Crystal record: SrNi2F8 (I422)

The starting structure is that of CaCu2F8 (I422), with Cu replaced by Ni, and Ca replaced by Sr.

Method
VASP relaxed the atoms and the lattice in PBE+U, with PBE PAW potentials (F, Ni_pv, Sr_sv), a 520 eV cutoff, Gaussian smearing of 0.05 eV, U = 6.2 eV on Ni d and 6×6×6 k-points along the computed cell's own vectors. r2SCAN was run once at that geometry, with no U, from the same starting spins. The spins are collinear and spin–orbit coupling is left out, so no moment has an orbital part. An atom's moment is the part within a sphere round it, so the atoms' moments needn't add up to the cell's. In a test, such moments on V to Ni lay typically 0.2 to 0.4 μB from measured ordered moments. In a test, a search of spin orders like the one below ended with antiparallel spins for three in four known antiferromagnets, and with parallel ones for seven in eight ferromagnets.

Computing times, on virtual CPUs of a shared Intel Xeon server
Method | k-points | Work | Runs | Total CPU time
PBE+U (VASP) | 6×6×6 | 1 cell of 11 atoms, relaxed | 13 | 6.6 h
r2SCAN (VASP) | 6×6×6 | 1 cell of 11 atoms, fixed geometry | 1 | 82 min
A total includes any relaxation, mostly from another method's geometry, and further runs for band edges, spin states, other properties or references, whose cells and meshes can differ.

A machine-learned potential finds that the relaxed structure, once disturbed, distorts and gains about 71 meV per atom or more. The PBE+U formation energy is against the pure elements, each relaxed by the same method but with no U on Ni. It includes the fitted corrections of Wang et al. (2021) that the Materials Project uses: −0.462 eV for each F and −2.541 eV for each Ni. In a test on known compounds, such values lay typically 0.05 eV per atom from measured enthalpies, and over 0.18 in one case of ten. It doesn't show whether the crystal is stable against other compounds.

Structure
The crystal is tetragonal (I422). Its 11-atom cell in POSCAR format:
SrNi2F8
1.0
-2.6814 2.6814 5.6377
2.6814 -2.6814 5.6377
2.6814 2.6814 -5.6377
F Ni Sr
8 2 1
Direct
0.6911 0.1852 0.1561
0.465 0.9709 0.1561
0.8148 0.3089 0.8439
0.3089 0.465 0.4941
0.0291 0.535 0.8439
0.535 0.6911 0.5059
0.1852 0.0291 0.4941
0.9709 0.8148 0.5059
0.75 0.25 0.5
0.25 0.75 0.5
0 0 0

Spin moments in μB, in the same order of atoms:
PBE+U: −0.04 −0.04 −0.04 −0.04 −0.04 −0.04 −0.04 −0.04 1.13 1.13 0.00
r2SCAN: −0.01 −0.01 −0.01 −0.01 −0.01 −0.01 −0.01 −0.01 1.00 1.00 0.00

Results
Net spin moment of the 11-atom cell: PBE+U gives 2.00 μB, r2SCAN gives 2.00 μB
Formation energy: PBE+U gives −2.462 eV/atom
Volume: PBE+U gives 14.74 Å³ per atom

In PBE+U the state given has parallel spins, and a gap at the computed k-points. Its spins started with sizes of 1 μB on Ni. The crystal was first relaxed from a start with parallel spins, and two other patterns of signs were then tried at that geometry. The first state is the one given. The nearest other had antiparallel spins that cancel, and lay within 1 meV per atom of Ni of it, above or below. So small a difference leaves the true order open. The same was done from high starting moments on Ni, which ended 72 meV per atom higher, with up to 2.3 μB on Ni. The relaxation kept the symmetry of the atoms and their starting spins. Any distortions of under 0.02 Å were then averaged out.